Pt5Ni7 (Cm)

This crystal was derived from Pt5Pd7 (Cm) by replacing Pd by Ni.

Structure relaxed by PBEsol in the program VASP. Also run on that structure: r2SCAN (VASP). Relaxed separately: the machine-learned potential SevenNet-0.

Computing times, on virtual CPUs of a shared Intel Xeon server
Method | k-points | One run
PBEsol (VASP) | 8×8×4 | 5.1 min on 16 CPUs
r2SCAN (VASP) | 8×8×4 | 28 min on 16 CPUs
SevenNet-0 | n/a | under 1 s on 1 CPU
One run is the wall time to compute the 12-atom cell from scratch, at fixed geometry with those k-points, plus any analysis of its bands, orbitals and charges, which differs between methods.

The density of states is a broadened average over interpolated bands, and can be 20% or more from the value at the Fermi level itself. The spins were started parallel, and another order may lie lower.

data_Pt5Ni7
_symmetry_space_group_name_H-M 'Cm'
_symmetry_Int_Tables_number 8
_cell_length_a 11.048
_cell_length_b 3.682
_cell_length_c 8.239
_cell_angle_alpha 90
_cell_angle_beta 116.78
_cell_angle_gamma 90
loop_
_atom_site_label
_atom_site_fract_x
_atom_site_fract_y
_atom_site_fract_z
Ni1 0.999 0 0.9944
Ni2 0.0755 0 0.7397
Ni3 0.17 0 0.5028
Ni4 0.2527 0 0.2606
Ni5 0.4146 0 0.7383
Ni6 0.4971 0 0.5083
Ni7 0.8388 0 0.5072
Pt1 0.3362 0 0.9965
Pt2 0.5937 0 0.2656
Pt3 0.6555 0 0.9911
Pt4 0.7461 0 0.7343
Pt5 0.9169 0 0.2653

At 0 K, SevenNet-0 finds no imaginary vibration in a supercell of 48 atoms.

Property | Method and value
Formation energy (eV/atom) | PBEsol gives −0.045, SevenNet-0 gives 0.020
Spin moment per atom (μB) | PBEsol gives 0.47, r2SCAN gives 0.62
Volume per atom (Å³) | PBEsol gives 12.47, SevenNet-0 gives 12.93
Bulk modulus (GPa) | SevenNet-0 gives 218
Density of states within 0.4 eV of E_F (states/eV per atom) | PBEsol gives 1.54, r2SCAN gives 1.12

It has no band gap in PBEsol, and the states at the Fermi level are mainly Ni d and Pt d.